Crystal record: Ge4SSeTe2 (R3m)

Ge4SSeTe2 was modelled from Cd4SSeTe2 (R3m; itself made from Cd4SeTe3 by substitution) by replacing Cd by Ge.

Method
We optimised the atoms and lattice with plane-wave r2SCAN, keeping the symmetry. We then ran the hybrid HSE06 on the result. For comparison we relaxed it with PBEsol.

Computing times, on virtual CPUs of a shared AMD EPYC server
Method | k-points | One run
r2SCAN | 10×10×10 | 3 min on 2 CPUs
PBEsol | 10×10×10 | 3.2 min on 1 CPU
HSE06 | 6×6×6 | 2.8 min on 8 CPUs
One run is the wall time to compute the 8-atom cell from scratch, at fixed geometry with those k-points, plus any analysis of its bands, orbitals and charges, which differs between methods.

The cell's proportions changed by 53% as it relaxed. A machine-learned potential finds that this structure, once disturbed, distorts and gains at least 106 meV per atom. Spin-orbit coupling is left out of the properties listed below, though the crystal holds Te. The formation energy's elemental references include the S8 molecule.

Structure
The crystal is trigonal (R3m). Its primitive cell in fractional coordinates:
a, b, c = 4.948, 4.948, 11.072 Å; α, β, γ = 90°, 102.91°, 120°
S 0.365 0.1825 0.5475
Se 0.8516 0.9258 0.7773
Ge 0.0081 0.004 0.0121
Ge 0.511 0.2555 0.7665
Ge 0.0303 0.5152 0.5455
Ge 0.5218 0.7609 0.2827
Te 0.8607 0.4303 0.291
Te 0.3516 0.6758 0.0274

Stability
The polar vibrations of monochalcogenides of Ge, Sn or Pb are sensitive to the pseudopotential, the basis and, with a narrow gap or none, the k-mesh. Under one functional, two programs can differ on them by tens of cm⁻¹, and even on whether the cell is stable, so a difference between methods needn't come from the functional. At 0 K, PBEsol finds it unstable against strain. In r2SCAN it is unstable against its elements.

Properties
Band gap (eV): r2SCAN gives 0.47, HSE06 gives 0.66, PBEsol gives 0.13
Formation energy (eV/atom): r2SCAN gives 0.058, PBEsol gives 0.015
Volume per atom (Å³): r2SCAN gives 28.35, PBEsol gives 26.84
Highest phonon at Γ (cm⁻¹): PBEsol gives 306

In r2SCAN the gap is indirect; the valence edge is mainly Te p and Ge s; the conduction edge is mainly Ge p.